Trigonal Ge3Si11 from first principles

The starting structure is that of Si (Fd-3m), with 3/14 of the Si replaced by Ge in one ordered arrangement.

How was it computed?
PBEsol: plane-wave DFT (Quantum ESPRESSO), gave the structure
PBE0: hybrid DFT (VASP), at the PBEsol geometry
SevenNet-l3i5: machine-learned potential, relaxed for itself

Computing times, on virtual CPUs of a shared server
Method | k-points | One run
PBEsol (Quantum ESPRESSO) | 7×7×7 | 3.6 min on 8 CPUs
revTPSS (VASP) | 7×7×7 | not given
PBE0 (VASP) | 4×4×4 | not given
SevenNet-l3i5 | n/a | under 1 s on 1 CPU
One run is the wall time to compute the 14-atom cell from scratch, at fixed geometry with those k-points, plus any analysis of its bands, orbitals and charges, which differs between methods.

Where are the atoms?
The crystal is trigonal (R3m). Its primitive cell in extended XYZ format, in Å:
14
Lattice="0 -1.9377 -3.3562 0 -3.8754 0 -22.1257 0 -2.2375" pbc="T T T"
Si -19.777 -3.875 -2.237
Si -20.545 -3.875 -4.475
Si -16.655 -1.938 -3.356
Si -17.424 -3.875 -2.237
Si -13.536 -3.875 -4.475
Si -14.301 -1.938 -3.356
Si -7.01 -1.938 -3.356
Si -3.894 -1.938 -1.119
Si -4.662 -1.938 -3.356
Si -0.773 -3.875 -2.237
Si -1.541 -1.938 -1.119
Ge -10.267 -3.875 -2.237
Ge -11.14 -3.875 -4.475
Ge -7.822 -3.875 -2.237

What does the calculation predict?
Band gap (eV): PBEsol gives 0.21, PBE0 gives 1.58
Formation energy (eV/atom): PBEsol gives 0.011, SevenNet-l3i5 gives 0.012
Volume per atom (Å³): PBEsol gives 20.56, SevenNet-l3i5 gives 21.10
Bulk modulus (GPa): SevenNet-l3i5 gives 86

What is known of its stability?
At 0 K, local-orbital PBEsol in the program CP2K finds no imaginary vibration at the zone centre.